Ge2Sb2Se2S3 (Cm)

This crystal was derived from Ge2Sb2Se2Te3 (Cm; itself made from Ge2Sb2Te5 by substitution) by replacing Te by S.

Method
Structure relaxed by PBE in the program VASP. Also run on that structure: the hybrid HSEsol (VASP) and r2SCAN (VASP). Relaxed separately: the machine-learned potential SevenNet-0.

Computing times, on virtual CPUs of a shared server
Method | k-points | One run
PBE (VASP) | 5×5×4 | 5.3 min on 1 CPU
r2SCAN (VASP) | 5×5×4 | 4.2 min on 2 CPUs
HSEsol (VASP) | 3×3×2 | 4.7 min on 2 CPUs
SevenNet-0 | n/a | under 1 s on 1 CPU
One run is the wall time to compute the 9-atom cell from scratch, at fixed geometry with those k-points, plus any analysis of its bands, orbitals and charges, which differs between methods.

A machine-learned potential finds that this structure, once disturbed, distorts and gains at least 13 meV per atom. The formation energy's elemental references include the S8 molecule.

Structure
data_Ge2Sb2Se2S3
_symmetry_space_group_name_H-M 'Cm'
_symmetry_Int_Tables_number 8
_cell_length_a 12.886
_cell_length_b 5.559
_cell_length_c 9.088
_cell_angle_alpha 90
_cell_angle_beta 134.57
_cell_angle_gamma 90
loop_
_atom_site_label
_atom_site_fract_x
_atom_site_fract_y
_atom_site_fract_z
Ge1 0.482 0 0.0055
Ge2 0.7241 0 0.6461
Se1 0.8064 0 0.3967
Se2 0.2061 0 0.615
Sb1 0.8898 0 0.1961
Sb2 0.0851 0 0.7735
S1 0.6267 0 0.8199
S2 0.9771 0 0.9688
S3 0.4026 0 0.1784

Sb has 4 S at 2.63 to 3.02 and 2 Se at 2.69 to 3.05 Å.

Stability
At 0 K, SevenNet-0 finds it unstable, with imaginary vibration at the zone centre (down to 118i cm⁻¹).

Properties
Band gap (eV): PBE gives 0.22, HSEsol gives 0.45, r2SCAN gives 0.32
Formation energy (eV/atom): PBE gives −0.208, SevenNet-0 gives −0.213
Volume per atom (Å³): PBE gives 25.77, SevenNet-0 gives 26.61

The PBE gap is so narrow that the bands may be crossed or inverted. Local-orbital LDA in the program SIESTA disagrees on the volume per atom, giving 23.45 Å³.